Relaxed structures: WSi2

Films of WSi2 with (100) faces were cut to different thicknesses. Each has the bulk's composition, and bare surfaces. The in-plane lattice was held at the bulk's, and all atoms relaxed.

The (100) surface of WSi2 (I4/mmm), 4.8 Å film, relaxed in PBE (Quantum ESPRESSO):
9
Lattice="7.8689 0 0 0 3.2282 0 0 0 16.2292" pbc="T T F"
Si 1.345 1.614 6.528
Si 6.524 1.614 6.528
W 3.934 1.614 6.701
W 0 0 8.115
Si 2.563 0 8.115
Si 5.306 0 8.115
W 3.934 1.614 9.528
Si 1.345 1.614 9.701
Si 6.524 1.614 9.701

The (100) surface of WSi2 (I4/mmm), 6.5 Å film, relaxed in PBE (Quantum ESPRESSO):
12
Lattice="7.8689 0 0 0 3.2282 0 0 0 17.8438" pbc="T T F"
Si 1.388 1.614 6.526
Si 6.481 1.614 6.526
W 3.934 1.614 6.655
W 0 0 8.118
Si 2.6 0 8.099
Si 5.269 0 8.099
Si 1.334 1.614 9.745
W 3.934 1.614 9.726
Si 6.535 1.614 9.745
W 0 0 11.189
Si 2.547 0 11.318
Si 5.322 0 11.318

The (100) surface of WSi2 (I4/mmm), 8.1 Å film, relaxed in PBE (Quantum ESPRESSO):
15
Lattice="7.8689 0 0 0 3.2282 0 0 0 19.4584" pbc="T T F"
Si 1.367 1.614 6.532
Si 6.502 1.614 6.532
W 3.934 1.614 6.665
W 0 0 8.144
Si 2.611 0 8.085
Si 5.258 0 8.085
Si 1.321 1.614 9.729
W 3.934 1.614 9.729
Si 6.547 1.614 9.729
W 0 0 11.314
Si 2.611 0 11.374
Si 5.258 0 11.374
W 3.934 1.614 12.794
Si 1.367 1.614 12.926
Si 6.502 1.614 12.926

The (100) surface of WSi2 (I4/mmm), 9.7 Å film, relaxed in PBE (Quantum ESPRESSO):
18
Lattice="7.8689 0 0 0 3.2282 0 0 0 21.073" pbc="T T F"
Si 1.374 1.614 6.53
Si 6.494 1.614 6.53
W 3.934 1.614 6.657
W 0 0 8.135
Si 2.611 0 8.086
Si 5.258 0 8.086
Si 1.317 1.614 9.715
Si 6.552 1.614 9.715
W 3.934 1.614 9.754
W 0 0 11.319
Si 2.617 0 11.357
Si 5.252 0 11.357
W 3.934 1.614 12.938
Si 1.323 1.614 12.987
Si 6.546 1.614 12.987
W 0 0 14.416
Si 2.56 0 14.543
Si 5.309 0 14.543
